Relaxed structures: TaNbN2

One point defect at a time was put into TaNbN2: N vacancy; Nb vacancy; Ta vacancy. The perfect cell has 32 atoms. Its lattice was held, and the atoms relaxed.

TaNbN2 (Imm2), relaxed in LDA:
{"group": "Imm2", "cell": {"a": 2.913, "b": 5.693, "c": 5.046}, "sites": [["N", "4d", 0, 0.2488, 0.6667], ["Nb", "2a", 0, 0, 0.0008], ["Ta", "2b", 0, 0.5, 0.9992]]}

A neutral N vacancy in TaNbN2 (Imm2), 32-atom cell, relaxed in LDA:
31
Lattice="0 -5.6927 -5.0456 0 -5.6927 5.0456 -5.8251 0 -5.0456" pbc="T T T"
Ta -4.361 -5.708 -7.581
Ta -2.917 -2.851 -5.052
Nb -2.921 -5.688 -5.045
Nb 0 -5.69 -5.036
N -4.373 -9.955 -4.198
N -4.366 -7.124 -4.207
N -1.464 -7.121 -4.206
N -4.372 -4.258 -4.21
N -1.452 -4.263 -4.198
N -4.361 -1.429 -4.206
Nb -4.372 -8.534 -2.517
Nb -1.457 -8.542 -2.516
Ta -4.371 -5.693 -2.526
Ta -1.465 -5.708 -2.535
Nb -4.368 -2.85 -2.516
Nb -1.453 -2.841 -2.517
N -2.919 -9.97 -1.681
N -2.913 -7.111 -1.686
N 0 -7.119 -1.681
N -2.906 -4.277 -1.681
N -2.912 -1.419 -1.686
Ta 0 -8.537 0.004
Nb -2.905 -5.688 0
Nb 0 -5.69 -0.004
Ta -2.908 -2.851 -0.007
Ta 0 -2.83 0.013
N -1.459 -7.124 0.839
N -1.453 -4.258 0.836
Ta -1.454 -5.693 2.52
N 0 -7.099 3.367
N 0 -4.278 3.362

A neutral Nb vacancy in TaNbN2 (Imm2), 32-atom cell, relaxed in LDA:
{"group": "Fmm2", "cell": {"a": 11.385, "b": 11.65, "c": 10.091}, "sites": [["N", "8d", 0.1245, 0, 0.3334], ["N", "8d", 0.1267, 0, 0.8229], ["N", "16e", 0.1225, 0.2495, 0.8344], ["N", "16e", 0.126, 0.1242, 0.5816], ["N", "16e", 0.1287, 0.132, 0.0889], ["Nb", "4a", 0, 0, 0.4995], ["Nb", "8c", 0, 0.247, 0.0027], ["Nb", "16e", 0.2498, 0.1252, 0.7498], ["Ta", "8b", 0.25, 0.25, 0.0023], ["Ta", "8c", 0, 0.122, 0.7499], ["Ta", "8c", 0, 0.1263, 0.247], ["Ta", "8d", 0.238, 0, 0.9991]]}

A neutral Ta vacancy in TaNbN2 (Imm2), 32-atom cell, relaxed in LDA:
{"group": "Fmm2", "cell": {"a": 11.385, "b": 11.65, "c": 10.091}, "sites": [["N", "8d", 0.1261, 0, 0.5844], ["N", "8d", 0.1291, 0, 0.0702], ["N", "16e", 0.1236, 0.2493, 0.0846], ["N", "16e", 0.1248, 0.124, 0.8317], ["N", "16e", 0.1278, 0.1336, 0.3393], ["Nb", "8b", 0.25, 0.25, 0.2525], ["Nb", "8c", 0, 0.1218, 0.0009], ["Nb", "8c", 0, 0.1259, 0.4981], ["Nb", "8d", 0.2377, 0, 0.2493], ["Ta", "4a", 0, 0, 0.7491], ["Ta", "8c", 0, 0.247, 0.2532], ["Ta", "16e", 0.2498, 0.1254, 0.4987]]}
